Relaxed structures: Ni3TeO6

In Ni3TeO6, one Te atom in 4 was replaced by S, V or Nb. All runs used one cell of 40 atoms, in which the atoms and the lattice relaxed.

Ni3TeO6 (R3), spin-polarized, not the ground state, relaxed in r2SCAN:
{"group": "R3", "cell": {"a": 5.105, "c": 13.75}, "sites": [["Ni", "3a", 0, 0, 0.4925], ["Ni", "3a", 0, 0, 0.7835], ["Ni", "3a", 0, 0, 0.9866], ["O", "9b", 0.0043, 0.2976, 0.3833], ["O", "9b", 0.0088, 0.6443, 0.5548], ["Te", "3a", 0, 0, 0.2913]]}

S substituting for Te in Ni3TeO6 (R3), 1 in 4, spin-polarized, not the ground state, relaxed in r2SCAN:
{"group": "R3", "cell": {"a": 10.114, "c": 13.638}, "sites": [["Ni", "3a", 0, 0, 0.4887], ["Ni", "3a", 0, 0, 0.7836], ["Ni", "3a", 0, 0, 0.9865], ["Ni", "9b", 0.01, 0.505, 0.9853], ["Ni", "9b", 0.1687, 0.828, 0.1124], ["Ni", "9b", 0.1698, 0.8282, 0.8282], ["O", "9b", 0.0096, 0.1442, 0.2323], ["O", "9b", 0.0178, 0.8332, 0.7165], ["O", "9b", 0.018, 0.672, 0.2191], ["O", "9b", 0.0202, 0.3367, 0.7183], ["O", "9b", 0.1371, 0.1352, 0.3785], ["O", "9b", 0.1549, 0.4806, 0.2208], ["O", "9b", 0.1625, 0.682, 0.7162], ["O", "9b", 0.1627, 0.0084, 0.8884], ["S", "3a", 0, 0, 0.2932], ["Te", "9b", 0.0015, 0.5003, 0.2913]]}

S substituting for Te in Ni3TeO6 (R3), 1 in 4, spin-polarized, not the ground state, relaxed in PBEsol:
{"group": "R3", "cell": {"a": 10.074, "c": 13.591}, "sites": [["Ni", "3a", 0, 0, 0.4885], ["Ni", "3a", 0, 0, 0.7838], ["Ni", "3a", 0, 0, 0.987], ["Ni", "9b", 0.0098, 0.5056, 0.9862], ["Ni", "9b", 0.1686, 0.8276, 0.1119], ["Ni", "9b", 0.17, 0.8281, 0.8265], ["O", "9b", 0.0093, 0.1452, 0.2324], ["O", "9b", 0.0158, 0.8328, 0.7177], ["O", "9b", 0.0174, 0.3362, 0.7194], ["O", "9b", 0.0185, 0.6773, 0.2184], ["O", "9b", 0.1382, 0.138, 0.3807], ["O", "9b", 0.1578, 0.0035, 0.8871], ["O", "9b", 0.1592, 0.4798, 0.22], ["O", "9b", 0.1636, 0.6807, 0.7176], ["S", "3a", 0, 0, 0.2917], ["Te", "9b", 0.0014, 0.4999, 0.2896]]}

V substituting for Te in Ni3TeO6 (R3), 1 in 4, spin-polarized, not the ground state, relaxed in r2SCAN:
{"group": "R3", "cell": {"a": 10.112, "c": 13.706}, "sites": [["Ni", "3a", 0, 0, 0.4793], ["Ni", "3a", 0, 0, 0.7838], ["Ni", "3a", 0, 0, 0.9868], ["Ni", "9b", 0.0103, 0.5066, 0.9877], ["Ni", "9b", 0.1656, 0.335, 0.826], ["Ni", "9b", 0.166, 0.83, 0.1169], ["O", "9b", 0.0121, 0.1635, 0.2229], ["O", "9b", 0.0142, 0.6737, 0.223], ["O", "9b", 0.0173, 0.8326, 0.7179], ["O", "9b", 0.0176, 0.3348, 0.7164], ["O", "9b", 0.1468, 0.1422, 0.3854], ["O", "9b", 0.1607, 0.4869, 0.2219], ["O", "9b", 0.1634, 0.0115, 0.888], ["O", "9b", 0.1651, 0.6851, 0.7172], ["Te", "9b", 0.0026, 0.5014, 0.2913], ["V", "3a", 0, 0, 0.2799]]}

Nb substituting for Te in Ni3TeO6 (R3), 1 in 4, spin-polarized, not the ground state, relaxed in r2SCAN:
{"group": "R3", "cell": {"a": 10.164, "c": 13.781}, "sites": [["Nb", "3a", 0, 0, 0.282], ["Ni", "3a", 0, 0, 0.4828], ["Ni", "3a", 0, 0, 0.7835], ["Ni", "3a", 0, 0, 0.9867], ["Ni", "9b", 0.0018, 0.4989, 0.4917], ["Ni", "9b", 0.0051, 0.5034, 0.9873], ["Ni", "9b", 0.1658, 0.831, 0.118], ["O", "9b", 0.0135, 0.6727, 0.2237], ["O", "9b", 0.0157, 0.1753, 0.2188], ["O", "9b", 0.0177, 0.3342, 0.7156], ["O", "9b", 0.0181, 0.8336, 0.7177], ["O", "9b", 0.1496, 0.1473, 0.3872], ["O", "9b", 0.1611, 0.4884, 0.223], ["O", "9b", 0.1632, 0.0128, 0.8879], ["O", "9b", 0.1655, 0.6858, 0.7171], ["Te", "9b", 0.0016, 0.5011, 0.2915]]}
